Relaxed structures: MnB2

A uniaxial stress strained MnB2 along [1-100]. Positive strain is tensile. The atoms and the rest of the lattice relaxed, so that the only stress is the imposed one.

MnB2 (P6/mmm), -0.75% uniaxial strain along [1-100], spin-polarized, relaxed in r2SCAN:
{"group": "Cmmm", "cell": {"a": 3.009, "b": 5.166, "c": 3.024}, "sites": [["B", "4j", 0, 0.3331, 0.5], ["Mn", "2a", 0, 0, 0]]}

MnB2 (P6/mmm), -0.75% uniaxial strain along [1-100], spin-polarized, relaxed in PBEsol:
{"group": "Cmmm", "cell": {"a": 2.988, "b": 5.132, "c": 2.888}, "sites": [["B", "4j", 0, 0.333, 0.5], ["Mn", "2a", 0, 0, 0]]}

MnB2 (P6/mmm), -0.75% uniaxial strain along [1-100], spin-polarized, relaxed in HSE06:
{"group": "Cmmm", "cell": {"a": 3.034, "b": 5.208, "c": 3.123}, "sites": [["B", "4j", 0, 0.3332, 0.5], ["Mn", "2a", 0, 0, 0]]}

MnB2 (P6/mmm), +0.75% uniaxial strain along [1-100], spin-polarized, relaxed in r2SCAN:
{"group": "Cmmm", "cell": {"a": 3.001, "b": 5.244, "c": 3.017}, "sites": [["B", "4j", 0, 0.3335, 0.5], ["Mn", "2a", 0, 0, 0]]}

MnB2 (P6/mmm), +0.75% uniaxial strain along [1-100], spin-polarized, relaxed in PBEsol:
{"group": "Cmmm", "cell": {"a": 2.982, "b": 5.209, "c": 2.873}, "sites": [["B", "4j", 0, 0.3336, 0.5], ["Mn", "2a", 0, 0, 0]]}

MnB2 (P6/mmm), +0.75% uniaxial strain along [1-100], spin-polarized, relaxed in HSE06:
{"group": "Cmmm", "cell": {"a": 3.025, "b": 5.287, "c": 3.118}, "sites": [["B", "4j", 0, 0.3334, 0.5], ["Mn", "2a", 0, 0, 0]]}

MnB2 (P6/mmm), +1.5% uniaxial strain along [1-100], spin-polarized, relaxed in r2SCAN:
{"group": "Cmmm", "cell": {"a": 2.997, "b": 5.283, "c": 3.014}, "sites": [["B", "4j", 0, 0.3337, 0.5], ["Mn", "2a", 0, 0, 0]]}

MnB2 (P6/mmm), +1.5% uniaxial strain along [1-100], spin-polarized, relaxed in PBEsol:
{"group": "Cmmm", "cell": {"a": 2.978, "b": 5.248, "c": 2.866}, "sites": [["B", "4j", 0, 0.3339, 0.5], ["Mn", "2a", 0, 0, 0]]}

MnB2 (P6/mmm), +1.5% uniaxial strain along [1-100], spin-polarized, relaxed in HSE06:
{"group": "Cmmm", "cell": {"a": 3.021, "b": 5.326, "c": 3.116}, "sites": [["B", "4j", 0, 0.3335, 0.5], ["Mn", "2a", 0, 0, 0]]}

MnB2 (P6/mmm), +1.5% uniaxial strain along [1-100], other dimensions held, spin-polarized, relaxed in r2SCAN:
{"group": "Cmmm", "cell": {"a": 3.005, "b": 5.283, "c": 3.02}, "sites": [["B", "4j", 0, 0.3336, 0.5], ["Mn", "2a", 0, 0, 0]]}

MnB2 (P6/mmm), +1.5% uniaxial strain along [1-100], other dimensions held, spin-polarized, relaxed in PBEsol:
{"group": "Cmmm", "cell": {"a": 2.985, "b": 5.248, "c": 2.88}, "sites": [["B", "4j", 0, 0.3338, 0.5], ["Mn", "2a", 0, 0, 0]]}

MnB2 (P6/mmm), +1.5% uniaxial strain along [1-100], other dimensions held, spin-polarized, relaxed in HSE06:
{"group": "Cmmm", "cell": {"a": 3.03, "b": 5.326, "c": 3.12}, "sites": [["B", "4j", 0, 0.3335, 0.5], ["Mn", "2a", 0, 0, 0]]}
